Relaxed structures: Mn2SiGe

Films of Mn2SiGe with (100) faces were cut to different thicknesses. Each has the bulk's composition, and bare surfaces. The in-plane lattice was held at the bulk's, and all atoms relaxed.

The (100) surface of Mn2SiGe (P21), 4.6 Å film, spin-polarized, relaxed in PBEsol (GPAW):
8
Lattice="4.5692 0 0 0 4.5649 0 0 0 16.2873" pbc="T T F"
Ge 1.655 2.97 6.52
Mn 3.932 3.916 6.682
Si 4.138 1.579 7.332
Mn 1.813 0.664 7.513
Mn 2.811 2.947 8.774
Si 0.487 3.862 8.956
Mn 0.692 1.634 9.605
Ge 2.969 0.688 9.768

The (100) surface of Mn2SiGe (P21), 9.1 Å film, spin-polarized, relaxed in PBEsol (GPAW):
16
Lattice="4.5692 0 0 0 4.5649 0 0 0 20.8531" pbc="T T F"
Ge 1.689 2.968 6.487
Mn 3.95 3.939 6.647
Si 4.181 1.579 7.393
Mn 1.807 0.667 7.512
Mn 2.857 2.911 8.737
Si 0.49 3.843 8.883
Ge 2.787 0.705 9.699
Mn 0.549 1.648 9.772
Mn 4.13 3.93 11.081
Ge 1.892 2.987 11.154
Si 4.189 1.561 11.97
Mn 1.822 0.628 12.117
Mn 2.872 2.949 13.342
Si 0.498 3.862 13.46
Mn 0.728 1.656 14.206
Ge 2.99 0.686 14.366

The (100) surface of Mn2SiGe (P21), 13.7 Å film, spin-polarized, relaxed in PBEsol (GPAW):
24
Lattice="4.5692 0 0 0 4.5649 0 0 0 25.419" pbc="T T F"
Ge 1.688 2.974 6.483
Mn 3.95 3.942 6.646
Si 4.181 1.582 7.386
Mn 1.805 0.672 7.51
Mn 2.861 2.912 8.733
Si 0.495 3.841 8.879
Ge 2.788 0.709 9.698
Mn 0.546 1.646 9.783
Ge 1.913 2.98 11.147
Mn 4.132 3.946 11.073
Si 4.231 1.566 12.004
Mn 1.82 0.618 12.1
Mn 2.914 2.9 13.319
Si 0.503 3.849 13.415
Ge 2.82 0.698 14.272
Mn 0.601 1.664 14.346
Mn 4.187 3.929 15.636
Ge 1.946 2.992 15.721
Si 4.239 1.559 16.54
Mn 1.873 0.629 16.686
Mn 2.928 2.955 17.909
Si 0.553 3.865 18.033
Mn 0.783 1.66 18.773
Ge 3.045 0.692 18.936
